Relaxed structures: Ru

In pure Ru, every Ru atom was replaced by Ni, Rh, Pd or Au. Each began in the structure of Ru, and the atoms and the lattice relaxed within its symmetry.

Au (Fm-3m), relaxed in optB86b-vdW (VASP):
{"group": "Fm-3m", "cell": {"a": 4.12}, "sites": [["Au", "4a", 0, 0, 0]]}
